Relaxed structures: MgHgTe2

The Mg and Hg atoms of MgHgTe2 were arranged in different patterns on the sites that they share. All patterns used one cell of 16 atoms with 8 of these sites, and the atoms and the lattice relaxed.

MgHgTe2 (P4/mmm), relaxed in r2SCAN (VASP):
{"group": "P4/mmm", "cell": {"a": 4.263, "c": 6.056}, "sites": [["Hg", "1c", 0.5, 0.5, 0], ["Mg", "1b", 0, 0, 0.5], ["Te", "1a", 0, 0, 0], ["Te", "1d", 0.5, 0.5, 0.5]]}

MgHgTe2 (Imma), unstable to distortion according to a learned potential, relaxed in PBEsol (VASP):
{"group": "Imma", "cell": {"a": 8.462, "b": 11.934, "c": 8.472}, "sites": [["Hg", "4a", 0, 0, 0], ["Hg", "4d", 0.25, 0.25, 0.75], ["Mg", "4b", 0, 0, 0.5], ["Mg", "4c", 0.25, 0.25, 0.25], ["Te", "4e", 0, 0.25, 0.0038], ["Te", "4e", 0, 0.25, 0.4869], ["Te", "8g", 0.25, 0.0016, 0.25]]}

MgHgTe2 (Fd-3m), unstable to distortion according to a learned potential, relaxed in PBEsol (VASP):
{"group": "Fd-3m", "origin": 2, "cell": {"a": 11.978}, "sites": [["Hg", "16c", 0, 0, 0], ["Mg", "16d", 0, 0, 0.5], ["Te", "32e", 0.0032, 0.0032, 0.7468]]}

MgHgTe2 (R-3m), relaxed in r2SCAN (VASP):
{"group": "R-3m", "cell": {"a": 4.288, "c": 20.901}, "sites": [["Hg", "3a", 0, 0, 0], ["Mg", "3b", 0, 0, 0.5], ["Te", "6c", 0, 0, 0.2459]]}

MgHgTe2 (R-3m), relaxed in PBEsol (VASP):
{"group": "R-3m", "cell": {"a": 4.243, "c": 20.666}, "sites": [["Hg", "3b", 0, 0, 0.5], ["Mg", "3a", 0, 0, 0], ["Te", "6c", 0, 0, 0.2533]]}
